Crystal record: La2NiC2 (I4/mmm)

La2NiC2 was modelled from La2NiN2 (I4/mmm) by replacing N by C.

How was it computed?
We optimised the atoms and lattice with plane-wave r2SCAN in our DFT code, keeping the symmetry. For comparison we relaxed it with the hybrid HSE06 (our DFT code), PBEsol (our DFT code) and TM (VASP).

Computing times, on virtual CPUs of a shared AMD EPYC server
Method | k-points | One run
r2SCAN (our DFT code) | 11×11×11 | 57 s on 1 CPU
PBEsol (our DFT code) | 11×11×11 | 33 s on 1 CPU
r2SCAN+rVV10 (VASP) | 11×11×11 | not given
TM (VASP) | 11×11×11 | not given
HSE06 (our DFT code) | 9×9×9 | 47 s on 6 CPUs
HSE12 (our DFT code) | 9×9×9 | 49 s on 6 CPUs
PBEsol+DMFT (w2dynamics) | 10×10×10 | not given
One run is the wall time to compute the 5-atom cell from scratch, at fixed geometry with those k-points, plus any analysis of its bands, orbitals and charges, which differs between methods. DMFT's k-points and times are for primitive cells, which can have fewer atoms, and one run covers its bands and all the iterations of its loop.

The properties listed below are for a state with no moment on Ni. The formation energy's elemental references include diamond-cubic C. HSE06 tends to make a metal's bands too wide and its moments too large, so a GGA is often nearer to measurement. TM is Tao and Mo's meta-GGA, which comes from an expansion of the density matrix. The density of states is a broadened average over interpolated bands, and can be 20% or more from the value at the Fermi level itself.

Where are the atoms?
The crystal is tetragonal (I4/mmm). Its primitive cell in fractional coordinates:
a, b, c = 3.895, 3.895, 6.776 Å; α, β, γ = 106.7°, 73.3°, 90°
C 0.1454 0.8546 0.7093
C 0.8546 0.1454 0.2907
Ni 0 0 0
La 0.3573 0.6427 0.2854
La 0.6427 0.3573 0.7146

What does the calculation predict?
Property | r2SCAN | HSE06 | PBEsol | TM
Formation energy (eV/atom) | −0.153 | −0.008 | −0.010 | −0.041
Volume per atom (Å³) | 18.79 | 18.68 | 18.08 | 18.32
Bulk modulus (GPa) | n/a | 97 | 99 | n/a
Density of states at E_F (states/eV per atom) | 1.03 | 0.65 | 1.06 | 1.02
Shear modulus (GPa) | n/a | 37 | 35 | n/a
Debye temperature from elasticity (K) | n/a | 302 | 295 | n/a
Highest phonon at Γ (cm⁻¹) | 665 | 685 | 650 | n/a

It has no band gap in r2SCAN, and the states at the Fermi level are mainly La d, C p and Ni d. It has none in HSE06 or HSE12 either. Dynamical mean-field theory (PBEsol+DMFT in w2dynamics; U = 8.9 eV and J = 0.93 eV on Ni d; no 4f states) describes the paramagnet at 600 K. Such results depend on U and J. The paramagnet is a Fermi liquid. It has a mass enhancement of 1.1 and no large unscreened d moment.

What is known of its stability?
At 0 K, r2SCAN finds no imaginary vibration at the zone centre.